Relaxed structures: Ir4Ga3Al

One point defect at a time was put into Ir4Ga3Al: Al-on-Ga antisite (site 1 of 2); Al-on-Ga antisite (site 2 of 2); He interstitial. The perfect cell has 32 atoms. Its lattice was held, and the atoms relaxed.

Ir4Ga3Al (P4/mmm), relaxed in r2SCAN:
{"group": "P4/mmm", "cell": {"a": 2.984, "c": 12.359}, "sites": [["Al", "1d", 0.5, 0.5, 0.5], ["Ga", "1c", 0.5, 0.5, 0], ["Ga", "2h", 0.5, 0.5, 0.2517], ["Ir", "2g", 0, 0, 0.1276], ["Ir", "2g", 0, 0, 0.3783]]}

A neutral Al-on-Ga antisite (site 1 of 2) in Ir4Ga3Al (P4/mmm), 32-atom cell, relaxed in r2SCAN:
{"group": "I4/mmm", "cell": {"a": 5.967, "c": 24.719}, "sites": [["Al", "2b", 0, 0, 0.5], ["Al", "4d", 0, 0.5, 0.25], ["Al", "4e", 0, 0, 0.25], ["Ga", "2a", 0, 0, 0], ["Ga", "4c", 0, 0.5, 0], ["Ga", "4e", 0, 0, 0.126], ["Ga", "4e", 0, 0, 0.3747], ["Ga", "8g", 0, 0.5, 0.1256], ["Ir", "16m", 0.2496, 0.2496, 0.4369], ["Ir", "16m", 0.2498, 0.2498, 0.3111]]}

A neutral Al-on-Ga antisite (site 1 of 2) in Ir4Ga3Al (P4/mmm), 32-atom cell, relaxed in PBEsol:
{"group": "I4/mmm", "cell": {"a": 5.954, "c": 24.676}, "sites": [["Al", "2b", 0, 0, 0.5], ["Al", "4d", 0, 0.5, 0.25], ["Al", "4e", 0, 0, 0.2499], ["Ga", "2a", 0, 0, 0], ["Ga", "4c", 0, 0.5, 0], ["Ga", "4e", 0, 0, 0.1259], ["Ga", "4e", 0, 0, 0.3747], ["Ga", "8g", 0, 0.5, 0.1255], ["Ir", "16m", 0.2497, 0.2497, 0.4369], ["Ir", "16m", 0.2498, 0.2498, 0.3112]]}

A neutral Al-on-Ga antisite (site 2 of 2) in Ir4Ga3Al (P4/mmm), 32-atom cell, relaxed in r2SCAN:
{"group": "I4mm", "cell": {"a": 5.967, "c": 24.719}, "sites": [["Al", "2a", 0, 0, 0.0001], ["Al", "2a", 0, 0, 0.3759], ["Al", "2a", 0, 0, 0.4994], ["Al", "4b", 0, 0.5, 0.4998], ["Ga", "2a", 0, 0, 0.1241], ["Ga", "2a", 0, 0, 0.2506], ["Ga", "2a", 0, 0, 0.6242], ["Ga", "2a", 0, 0, 0.7498], ["Ga", "2a", 0, 0, 0.8758], ["Ga", "4b", 0, 0.5, 0.1242], ["Ga", "4b", 0, 0.5, 0.2502], ["Ga", "4b", 0, 0.5, 0.3759], ["Ir", "8c", 0.2496, 0.2496, 0.3143], ["Ir", "8c", 0.2497, 0.2497, 0.4387], ["Ir", "8c", 0.2498, 0.2498, 0.1865], ["Ir", "8c", 0.2499, 0.2499, 0.5605]]}

A neutral Al-on-Ga antisite (site 2 of 2) in Ir4Ga3Al (P4/mmm), 32-atom cell, relaxed in PBEsol:
{"group": "I4mm", "cell": {"a": 5.954, "c": 24.676}, "sites": [["Al", "2a", 0, 0, 0.0001], ["Al", "2a", 0, 0, 0.3758], ["Al", "2a", 0, 0, 0.4995], ["Al", "4b", 0, 0.5, 0.4998], ["Ga", "2a", 0, 0, 0.1242], ["Ga", "2a", 0, 0, 0.2506], ["Ga", "2a", 0, 0, 0.6243], ["Ga", "2a", 0, 0, 0.7498], ["Ga", "2a", 0, 0, 0.8758], ["Ga", "4b", 0, 0.5, 0.1242], ["Ga", "4b", 0, 0.5, 0.2502], ["Ga", "4b", 0, 0.5, 0.3758], ["Ir", "8c", 0.2497, 0.2497, 0.3142], ["Ir", "8c", 0.2497, 0.2497, 0.1866], ["Ir", "8c", 0.2498, 0.2498, 0.4386], ["Ir", "8c", 0.2498, 0.2498, 0.5607]]}

A neutral He interstitial in Ir4Ga3Al (P4/mmm), 32-atom cell, relaxed in r2SCAN:
33
Lattice="0 5.9673 0 -5.9673 0 0 2.9836 2.9836 12.3593" pbc="T T T"
He -3.898 0.908 0.393
Ir -2.848 2.914 1.616
Ir 0.067 5.827 1.619
Ir 0.089 2.889 1.691
Ir -2.78 5.761 1.72
Ga -4.376 1.39 3.02
Ga -1.405 1.424 3.108
Ga -4.41 4.385 3.107
Ga -1.388 4.368 3.162
Ir -2.942 2.92 4.642
Ir -2.938 5.92 4.631
Ir 0.062 5.924 4.643
Ir 0.057 2.926 4.683
Al -4.43 4.442 6.117
Al -1.462 4.445 6.101
Al -4.431 7.414 6.126
Al -1.459 7.413 6.117
Ir -2.951 5.935 7.531
Ir -2.946 2.969 7.608
Ir 0.005 2.98 7.591
Ir 0.015 5.931 7.609
Ga 1.479 4.43 9.149
Ga -1.444 7.475 9.15
Ga 1.425 7.528 9.069
Ga -1.467 4.452 9.196
Ir -3.107 6.094 10.337
Ir 0.069 2.918 10.672
Ir -2.959 3.007 10.734
Ir -0.019 5.946 10.733
Ga -1.969 4.962 12.04
Ga 1.432 4.386 12.345
Ga 1.61 7.341 12.306
Ga -1.402 7.526 12.342

A neutral He interstitial in Ir4Ga3Al (P4/mmm), 32-atom cell, relaxed in PBEsol:
33
Lattice="0 5.9543 0 -5.9543 0 0 2.9771 2.9771 12.338" pbc="T T T"
He -3.849 0.87 0.438
Ir -2.848 2.917 1.606
Ir 0.081 2.896 1.649
Ir 0.06 5.825 1.607
Ir -2.773 5.749 1.741
Ga -4.375 1.398 3.01
Ga -1.401 1.429 3.098
Ga -4.406 4.378 3.098
Ga -1.38 4.357 3.161
Ir -2.936 2.915 4.629
Ir -2.935 5.912 4.632
Ir 0.062 5.913 4.629
Ir 0.061 2.916 4.66
Al -4.42 4.434 6.106
Al -1.46 4.437 6.089
Al -4.422 7.399 6.117
Al -1.457 7.397 6.106
Ir -2.946 5.923 7.537
Ir -2.94 2.963 7.598
Ir 0.004 2.973 7.566
Ir 0.015 5.917 7.598
Ga 1.476 4.421 9.135
Ga -1.444 7.456 9.135
Ga 1.424 7.508 9.053
Ga -1.467 4.444 9.173
Ir -3.101 6.079 10.353
Ir 0.059 2.918 10.642
Ir -2.959 2.993 10.713
Ir -0.016 5.936 10.713
Ga -1.923 4.901 12.012
Ga 1.43 4.384 12.317
Ga 1.582 7.35 12.285
Ga -1.407 7.502 12.316
